Relaxed structures: Mg2Pb2Se3Te

Films of Mg2Pb2Se3Te with (010) faces were cut to different thicknesses. Each has the bulk's composition, and bare surfaces. Indices refer to the conventional cell of the ordered crystal (Cm). The in-plane lattice was held at the bulk's, and all atoms relaxed.

The (010) surface of Mg2Pb2Se3Te (P1), 4.2 Å film, relaxed in HSE06:
16
Lattice="7.5663 0.0483 0 -2.4386 13.6152 0 0 0 15.0767" pbc="T T F"
Se 1.451 8.641 5.906
Pb 6.359 6.674 6.2
Pb 3.782 10.375 6.206
Te 3.782 4.698 6.389
Se -1.02 12.388 6.663
Se 6.586 1.894 7.252
Mg 2.192 6.71 7.307
Mg -0.055 10.109 7.347
Mg 1.162 3.3 7.73
Se 5.367 8.701 7.825
Mg 0.972 13.517 7.77
Se 0.198 5.58 8.412
Te 2.563 11.505 8.688
Pb 5.001 3.567 8.871
Pb 5.141 13.482 8.877
Se 2.669 1.834 9.17

The (010) surface of Mg2Pb2Se3Te (P1), 4.2 Å film, relaxed in PBEsol:
16
Lattice="7.3647 0.0002 0 -2.4595 13.5496 0 0 0 15.0767" pbc="T T F"
Se 1.266 8.567 5.918
Pb -1.13 6.623 6.176
Te 3.591 4.587 6.3
Pb 3.611 10.339 6.272
Se -1.077 12.299 6.686
Se 6.285 1.755 7.205
Mg 2.28 6.76 7.361
Mg -0.112 10.05 7.481
Mg 1.141 3.292 7.603
Mg 1.008 13.504 7.725
Se 5.017 8.5 7.856
Se 0.183 5.544 8.401
Pb 4.86 3.569 8.794
Te 2.356 11.356 8.773
Pb -2.376 13.42 8.903
Se 2.514 1.791 9.159

The (010) surface of Mg2Pb2Se3Te (P1), 4.2 Å film, relaxed in r2SCAN:
16
Lattice="7.5913 0.0459 0 -2.4511 13.6473 0 0 0 15.0767" pbc="T T F"
Se 1.455 8.659 5.928
Pb 6.376 6.688 6.205
Pb 3.794 10.391 6.208
Te 3.785 4.719 6.393
Se -1.028 12.408 6.66
Se 6.613 1.898 7.243
Mg 2.19 6.725 7.323
Mg -0.054 10.136 7.356
Mg 1.17 3.311 7.72
Se 5.389 8.722 7.834
Mg 0.965 13.549 7.753
Se 0.197 5.584 8.416
Te 2.56 11.542 8.685
Pb 5.019 3.567 8.869
Pb 5.152 13.512 8.871
Se 2.679 1.835 9.149

The (010) surface of Mg2Pb2Se3Te (P1), 8.3 Å film, relaxed in HSE06:
32
Lattice="7.5663 0.0483 0 -2.4386 13.6152 0 0 0 19.2281" pbc="T T F"
Se -1.202 11.961 6.098
Se 7.002 2.462 6.189
Pb 3.567 9.739 6.279
Te 3.503 5.337 6.562
Pb -0.988 6.554 6.796
Mg 0.804 13.212 6.812
Se 1.102 8.578 7.065
Mg 1.476 3.507 7.28
Pb 0.032 0.201 7.95
Mg -0.562 10.328 8.004
Pb 5.255 3.415 8.239
Te 2.726 11.889 8.153
Se 2.941 1.572 8.313
Se 5.119 8.496 8.324
Mg 2.34 6.911 8.673
Se 0.34 5.105 9.032
Se -0.879 11.913 10.196
Mg 3.559 0.103 10.555
Se 6.339 1.689 10.904
Se 1.721 8.38 10.915
Pb 4.036 10.222 10.988
Te 3.945 5.081 11.075
Mg 0.657 3.521 11.224
Pb -1.188 7.009 11.278
Mg 0.257 10.315 11.948
Se 2.321 1.77 12.163
Mg 2.023 6.405 12.416
Pb -2.208 13.362 12.431
Te 2.284 12.145 12.666
Pb 4.786 2.932 12.949
Se 5.782 9.269 13.039
Se 0.017 5.153 13.13

The (010) surface of Mg2Pb2Se3Te (P1), 8.3 Å film, relaxed in PBEsol:
32
Lattice="7.3647 0.0002 0 -2.4595 13.5496 0 0 0 19.2281" pbc="T T F"
Se 6.739 2.237 6.178
Se -1.266 11.861 6.227
Te 3.398 5.192 6.418
Pb 3.575 9.887 6.395
Pb -1.026 6.539 6.755
Se 1.094 8.499 6.823
Mg 0.66 13.234 6.986
Mg 1.358 3.453 7.241
Pb -0.032 0.17 8.089
Mg -0.363 10.233 8.087
Pb 5.1 3.356 8.215
Se 4.943 8.405 8.401
Te 2.398 11.744 8.426
Se 2.699 1.6 8.544
Mg 2.346 6.898 8.481
Se 0.25 5.1 8.95
Se -0.979 11.875 10.277
Mg 3.576 0.123 10.747
Se 1.469 8.375 10.683
Se 6.173 1.631 10.827
Te 3.628 4.97 10.802
Pb 3.87 10.131 11.013
Mg 0.867 3.458 11.141
Pb 6.103 6.945 11.138
Mg 0.129 10.228 11.987
Mg 1.89 6.459 12.242
Se 2.324 1.724 12.405
Pb -2.256 13.314 12.473
Pb 4.804 3.112 12.833
Te 2.168 11.967 12.81
Se -0.036 5.087 13.001
Se 5.509 9.012 13.049

The (010) surface of Mg2Pb2Se3Te (P1), 8.3 Å film, relaxed in r2SCAN:
32
Lattice="7.5913 0.0459 0 -2.4511 13.6473 0 0 0 19.2281" pbc="T T F"
Se -1.198 11.984 6.107
Se 7.032 2.46 6.178
Pb 3.558 9.75 6.29
Te 3.505 5.353 6.542
Pb -1 6.569 6.806
Mg 0.808 13.247 6.804
Se 1.095 8.599 7.099
Mg 1.484 3.514 7.269
Pb 0.038 0.207 7.952
Mg -0.586 10.348 8.015
Pb 5.27 3.423 8.219
Te 2.74 11.933 8.153
Se 2.956 1.582 8.298
Se 5.122 8.512 8.339
Mg 2.353 6.92 8.683
Se 0.352 5.109 9.028
Se -0.873 11.933 10.2
Mg 3.578 0.096 10.545
Se 6.347 1.688 10.889
Se 1.731 8.406 10.93
Pb 4.045 10.246 11.009
Te 3.966 5.11 11.075
Mg 0.639 3.524 11.213
Pb -1.188 7.031 11.275
Mg 0.258 10.337 11.959
Se 2.32 1.775 12.129
Mg 2.033 6.423 12.424
Pb -2.226 13.393 12.422
Te 2.28 12.177 12.686
Pb 4.784 2.927 12.938
Se 5.807 9.284 13.05
Se 0.028 5.16 13.121

The (010) surface of Mg2Pb2Se3Te (P1), 10.4 Å film, relaxed in HSE06:
40
Lattice="7.5663 0.0483 0 -2.4386 13.6152 0 0 0 21.3038" pbc="T T F"
Te 3.463 4.994 6.085
Se 6.965 2.076 6.306
Pb -0.815 6.933 6.418
Pb 3.846 10.263 6.414
Se -1.099 11.588 6.543
Se 1.329 8.601 6.931
Mg 1.4 3.408 6.999
Mg 0.51 13.276 7.218
Pb 5.276 3.507 8.145
Mg 2.6 6.694 8.18
Se 5.026 8.469 8.252
Pb -0.04 0.225 8.488
Se 0.174 5.255 8.524
Mg -0.156 10.122 8.599
Te 2.554 12.058 8.559
Se 2.767 1.72 8.689
Se 6.761 2.129 10.652
Mg 1.408 3.375 10.652
Te 3.435 5.382 10.652
Pb -1.114 6.773 10.652
Se 0.986 8.769 10.651
Pb 3.612 9.892 10.652
Se -1.055 11.752 10.652
Mg 0.782 13.534 10.652
Se 2.767 1.72 12.615
Mg -0.157 10.122 12.705
Te 2.554 12.058 12.745
Pb -0.04 0.225 12.816
Se 0.174 5.255 12.779
Mg 2.601 6.692 13.126
Se 5.026 8.469 13.051
Pb 5.275 3.508 13.158
Mg 0.509 13.276 14.086
Mg 1.4 3.408 14.304
Se 1.329 8.601 14.372
Se -1.1 11.588 14.761
Pb -0.814 6.933 14.886
Pb 3.847 10.263 14.889
Se 6.964 2.076 14.997
Te 3.461 4.995 15.218

The (010) surface of Mg2Pb2Se3Te (P1), 10.4 Å film, relaxed in PBEsol:
40
Lattice="7.3647 0.0002 0 -2.4595 13.5496 0 0 0 21.3038" pbc="T T F"
Se 6.755 1.999 6.334
Te 3.375 5.144 6.252
Pb 3.608 10.063 6.398
Pb -1.02 6.723 6.494
Se -1.173 11.594 6.55
Se 1.16 8.529 6.869
Mg 1.362 3.412 7.046
Mg 0.478 13.29 7.141
Pb 5.09 3.436 8.257
Se 4.868 8.402 8.324
Pb -0.011 0.144 8.446
Mg 2.401 6.838 8.447
Te 2.38 11.893 8.538
Se 0.161 5.186 8.647
Mg -0.136 10.087 8.564
Se 2.651 1.708 8.727
Se 6.336 1.891 10.652
Mg 1.132 3.35 10.652
Te 3.396 5.176 10.652
Pb -1.19 6.8 10.652
Se 1.192 8.534 10.652
Pb 3.736 9.982 10.652
Se -0.976 11.651 10.652
Mg 0.934 13.517 10.652
Se 2.651 1.708 12.577
Se 0.161 5.186 12.657
Mg -0.136 10.087 12.74
Te 2.38 11.893 12.766
Pb -0.011 0.144 12.857
Mg 2.401 6.839 12.856
Pb 5.089 3.436 13.047
Se 4.868 8.402 12.98
Mg 0.478 13.29 14.163
Mg 1.362 3.412 14.258
Se 1.16 8.529 14.436
Pb -1.02 6.723 14.81
Se -1.173 11.594 14.754
Pb 3.608 10.063 14.906
Se 6.754 1.999 14.969
Te 3.375 5.144 15.052

The (010) surface of Mg2Pb2Se3Te (P1), 10.4 Å film, relaxed in r2SCAN:
40
Lattice="7.5913 0.0459 0 -2.4511 13.6473 0 0 0 21.3038" pbc="T T F"
Te 3.461 5 6.072
Se 6.985 2.073 6.299
Pb -0.809 6.949 6.417
Pb 3.87 10.284 6.408
Se -1.104 11.622 6.553
Se 1.333 8.621 6.934
Mg 1.396 3.413 6.993
Mg 0.505 13.321 7.211
Pb 5.29 3.512 8.137
Mg 2.611 6.704 8.171
Se 5.044 8.484 8.255
Pb 7.544 0.266 8.49
Se 0.183 5.258 8.525
Te 2.552 12.09 8.548
Mg -0.16 10.142 8.603
Se 2.765 1.729 8.689
Se 6.774 2.135 10.652
Mg 1.408 3.384 10.652
Te 3.451 5.398 10.652
Pb -1.122 6.778 10.652
Se 0.984 8.79 10.651
Pb 3.617 9.913 10.652
Se -1.054 11.786 10.652
Mg 0.792 13.573 10.652
Se 2.764 1.729 12.614
Mg -0.161 10.143 12.702
Pb 7.543 0.267 12.813
Se 0.183 5.258 12.778
Te 2.552 12.09 12.756
Se 5.043 8.484 13.049
Mg 2.611 6.703 13.134
Pb 5.29 3.512 13.166
Mg 0.505 13.321 14.093
Mg 1.396 3.413 14.311
Se 1.333 8.621 14.369
Se -1.105 11.623 14.752
Pb -0.809 6.949 14.887
Pb 3.87 10.284 14.896
Se 6.985 2.074 15.004
Te 3.46 5 15.231
